Relaxed structures: In2Ga2As3Sb

In In2Ga2As3Sb, one In atom in 8 (next to 3 As and 1 Sb) was replaced by Zn or Cd. All runs used one cell of 32 atoms, in which the atoms and the lattice relaxed.

In2Ga2As3Sb (Pm), relaxed in PBE (VASP):
{"group": "Pm", "cell": {"a": 7.037, "b": 4.267, "c": 7.503, "beta": 90.15}, "sites": [["As", "1a", 0.6311, 0, 0.6854], ["As", "1b", 0.1334, 0.5, 0.8176], ["As", "1b", 0.617, 0.5, 0.1447], ["Ga", "1a", 0.9921, 0, 0.686], ["Ga", "1b", 0.4967, 0.5, 0.8291], ["In", "1a", 0.5201, 0, 0.3383], ["In", "1b", 0.9941, 0.5, 0.1452], ["Sb", "1a", 0.1194, 0, 0.3537]]}

In2Ga2As3Sb (Pm), relaxed in PBE+D4 (CP2K):
{"group": "Pm", "cell": {"a": 6.966, "b": 4.215, "c": 7.426, "beta": 90.12}, "sites": [["As", "1a", 0.6296, 0, 0.6863], ["As", "1b", 0.1335, 0.5, 0.8153], ["As", "1b", 0.6184, 0.5, 0.1439], ["Ga", "1a", 0.9889, 0, 0.687], ["Ga", "1b", 0.4951, 0.5, 0.8299], ["In", "1a", 0.5217, 0, 0.3388], ["In", "1b", 0.9965, 0.5, 0.1438], ["Sb", "1a", 0.1204, 0, 0.355]]}

Zn substituting for In (next to 3 As and 1 Sb) in In2Ga2As3Sb (Pm), 1 in 8, relaxed in PBE (VASP):
32
Lattice="-7.0245 0 7.4861 7.0425 0 7.5035 -7.0335 8.3898 -0.0087" pbc="T T T"
As -6.083 6.3 1.348
Ga -0.049 0 2.396
As -2.591 4.193 2.363
Sb 1.04 0 4.813
Sb -6.18 4.178 4.825
Sb 0.853 4.212 4.834
In -3.372 0 4.946
Zn 3.701 0 4.939
In -3.349 4.232 4.975
As -2.756 6.424 6.349
In -0.041 2.048 6.397
As 4.278 1.966 6.358
In -7.163 2.089 6.43
As -2.684 2.097 6.426
As -9.717 6.293 6.417
In -7.075 6.342 6.388
In -0.13 6.3 6.439
Ga 3.524 2.094 8.744
Ga -3.51 6.295 8.735
As -6.074 2.089 8.843
Ga -3.506 2.061 8.806
As 0.959 2.09 8.849
Ga -10.539 6.329 8.797
As -6.075 6.3 8.84
Ga -0.091 0 9.833
Ga -7.082 4.194 9.82
Ga -0.048 4.196 9.829
As 4.461 0 9.868
As -2.582 4.197 9.858
As -2.613 0 9.991
Sb 0.855 0 12.319
In -3.34 4.158 12.47

Zn substituting for In (next to 3 As and 1 Sb) in In2Ga2As3Sb (Pm), 1 in 8, relaxed in PBE+D4 (CP2K):
32
Lattice="-6.9729 0 7.4271 6.9815 0 7.4356 -6.9772 8.254 -0.0043" pbc="T T T"
As -6.035 6.194 1.351
As -2.579 4.125 2.338
Ga -0.05 0 2.374
Sb 1.05 0 4.763
Sb -6.125 4.116 4.781
Sb 0.852 4.138 4.786
In -3.338 0 4.889
Zn 3.692 0 4.87
In -3.317 4.159 4.924
As 4.238 1.928 6.299
As -2.739 6.326 6.294
In -0.054 2.005 6.36
In -7.115 2.059 6.392
As -2.674 2.061 6.389
As -9.651 6.193 6.385
In -7.032 6.249 6.356
In -0.138 6.195 6.397
Ga -3.488 6.193 8.65
Ga -3.508 2.025 8.74
Ga 3.489 2.061 8.654
Ga -10.486 6.229 8.736
As -6.031 2.06 8.783
As 0.96 2.059 8.784
As -6.017 6.195 8.78
Ga -0.089 0 9.748
Ga -7.053 4.131 9.745
Ga -0.075 4.123 9.749
As 4.429 0 9.77
As -2.574 4.129 9.77
As -2.586 0 9.9
Sb 0.852 0 12.211
In -3.313 4.095 12.356

Cd substituting for In (next to 3 As and 1 Sb) in In2Ga2As3Sb (Pm), 1 in 8, relaxed in PBE (VASP):
32
Lattice="-7.042 0 7.5326 7.0631 0 7.5529 -7.0526 8.4303 -0.0101" pbc="T T T"
As -6.095 6.333 1.366
Ga -0.08 0 2.396
As -2.593 4.235 2.4
Sb 0.92 0 4.847
Sb -6.188 4.215 4.849
Cd 3.729 0 4.945
Sb 0.865 4.215 4.859
In -3.402 0 4.973
In -3.357 4.253 5.01
As -2.711 2.11 6.444
In -0.067 2.078 6.445
As -9.763 6.32 6.434
In -7.119 6.353 6.435
In -7.138 2.123 6.476
In -0.085 6.307 6.487
As -2.71 6.357 6.477
Ga -3.515 2.085 8.826
Ga 3.534 2.134 8.84
Ga -10.567 6.346 8.816
Ga -3.518 6.296 8.83
As -6.085 2.098 8.909
As 0.967 2.113 8.896
As -6.085 6.317 8.886
As -2.575 0 9.905
Ga -0.056 0 9.871
As 4.448 0 9.931
Ga -7.095 4.215 9.886
As -2.583 4.196 9.943
Ga -0.043 4.215 9.896
Sb 0.832 0 12.399
In -3.346 4.177 12.553
As -2.7 2.073 14.019

Cd substituting for In (next to 3 As and 1 Sb) in In2Ga2As3Sb (Pm), 1 in 8, relaxed in PBE+D4 (CP2K):
32
Lattice="-6.987 0 7.4768 7.0031 0 7.4924 -6.995 8.2849 -0.0078" pbc="T T T"
As -6.038 6.218 1.358
Ga -0.086 0 2.345
As -2.578 4.158 2.39
Sb 0.929 0 4.773
Sb -6.13 4.148 4.797
Sb 0.865 4.137 4.805
In -3.375 0 4.935
Cd 3.719 0 4.878
In -3.323 4.188 4.973
In -0.078 2.029 6.398
In -7.09 2.093 6.436
As -2.698 2.076 6.415
As -9.693 6.209 6.407
In -0.095 6.192 6.444
In -7.073 6.256 6.391
As -2.697 6.263 6.446
As 4.298 2.022 6.454
As -6.03 2.067 8.842
Ga -3.497 2.052 8.775
As 0.966 2.085 8.823
Ga 3.493 2.09 8.784
Ga -10.492 6.233 8.767
As -6.029 6.2 8.815
Ga -3.502 6.195 8.776
As -2.534 0 9.823
Ga -0.038 0 9.777
Ga -7.063 4.143 9.812
Ga -0.068 4.142 9.82
As 4.412 0 9.86
As -2.57 4.127 9.874
Sb 0.825 0 12.288
In -3.315 4.096 12.457
